Relaxed structures: KBiHf2O6

Biaxial strain was applied to KBiHf2O6 in the (001) plane. Positive strain is tensile. Indices refer to the conventional cell of the ordered crystal (Amm2). The atoms and the rest of the lattice relaxed, so that the only stress is the imposed one.

KBiHf2O6 (Amm2), +0.8% biaxial strain in the (001) plane, relaxed in PBE (VASP):
{"group": "Amm2", "cell": {"a": 8.369, "b": 5.859, "c": 5.929}, "sites": [["Bi", "2a", 0, 0, 0.9065], ["Hf", "4c", 0.2561, 0, 0.4988], ["K", "2b", 0.5, 0, 0.996], ["O", "2a", 0, 0, 0.5396], ["O", "2b", 0.5, 0, 0.5039], ["O", "8f", 0.227, 0.2354, 0.7785]]}

KBiHf2O6 (Amm2), +1.6% biaxial strain in the (001) plane, relaxed in PBE (VASP):
{"group": "Amm2", "cell": {"a": 8.436, "b": 5.905, "c": 5.891}, "sites": [["Bi", "2a", 0, 0, 0.9064], ["Hf", "4c", 0.2565, 0, 0.499], ["K", "2b", 0.5, 0, 0.9957], ["O", "2a", 0, 0, 0.5384], ["O", "2b", 0.5, 0, 0.5024], ["O", "8f", 0.227, 0.2348, 0.7792]]}

KBiHf2O6 (Amm2), +2.4% biaxial strain in the (001) plane, relaxed in PBE (VASP):
{"group": "Amm2", "cell": {"a": 8.502, "b": 5.952, "c": 5.854}, "sites": [["Bi", "2a", 0, 0, 0.9063], ["Hf", "4c", 0.2569, 0, 0.4991], ["K", "2b", 0.5, 0, 0.9955], ["O", "2a", 0, 0, 0.5372], ["O", "2b", 0.5, 0, 0.5011], ["O", "8f", 0.227, 0.2343, 0.7799]]}

KBiHf2O6 (Amm2), +2.4% biaxial strain in the (001) plane, other dimensions held, relaxed in PBE (VASP):
{"group": "Amm2", "cell": {"a": 8.502, "b": 5.952, "c": 5.969}, "sites": [["Bi", "2a", 0, 0, 0.9014], ["Hf", "4c", 0.2566, 0, 0.4985], ["K", "2b", 0.5, 0, 0.9941], ["O", "2a", 0, 0, 0.5397], ["O", "2b", 0.5, 0, 0.5028], ["O", "8f", 0.2273, 0.2354, 0.7807]]}
